Relaxed structures: CuS

The amount of P in CuS was varied, by putting it in place of one S atom (5-fold site) in cells of 36 and 12 atoms. In each cell the atoms and the lattice relaxed.

CuS (Cmcm), relaxed in LDA (Quantum ESPRESSO):
{"group": "Cmcm", "cell": {"a": 3.648, "b": 6.501, "c": 15.844}, "sites": [["Cu", "4c", 0, 0.4172, 0.75], ["Cu", "8f", 0, 0.3414, 0.1095], ["S", "4c", 0, 0.2557, 0.25], ["S", "8f", 0, 0.0093, 0.066]]}

P substituting for S (5-fold site) in CuS (Cmcm), 5.56% P, relaxed in LDA (Quantum ESPRESSO):
{"group": "Amm2", "cell": {"a": 15.87, "b": 10.932, "c": 6.503}, "sites": [["Cu", "2a", 0, 0, 0.75], ["Cu", "2b", 0.5, 0, 0.9198], ["Cu", "4c", 0.1403, 0, 0.991], ["Cu", "4c", 0.363, 0, 0.6744], ["Cu", "4d", 0, 0.1666, 0.2502], ["Cu", "4e", 0.5, 0.1667, 0.4174], ["Cu", "8f", 0.1403, 0.1663, 0.4921], ["Cu", "8f", 0.3587, 0.1665, 0.1743], ["P", "2b", 0.5, 0, 0.5918], ["S", "2a", 0, 0, 0.0766], ["S", "4c", 0.1836, 0, 0.3225], ["S", "4c", 0.3155, 0, 0.3441], ["S", "4d", 0, 0.1667, 0.5768], ["S", "4e", 0.5, 0.1675, 0.0905], ["S", "8f", 0.1839, 0.1671, 0.8239], ["S", "8f", 0.3156, 0.1659, 0.8416]]}

P substituting for S (5-fold site) in CuS (Cmcm), 16.7% P, relaxed in LDA (Quantum ESPRESSO):
12
Lattice="-3.625 0 0 -1.8125 3.2801 0 0 0 -15.8217" pbc="T T T"
S -1.812 3.225 -14.773
Cu -1.812 1.06 -14.088
S -1.812 1.633 -11.866
Cu -3.625 2.785 -11.866
Cu -1.812 1.06 -9.644
S -1.812 3.225 -8.959
S -3.625 0.086 -6.863
Cu -3.625 2.252 -6.127
Cu -1.812 0.436 -3.955
P -3.625 1.578 -3.955
Cu -3.625 2.252 -1.784
S -3.625 0.086 -1.048
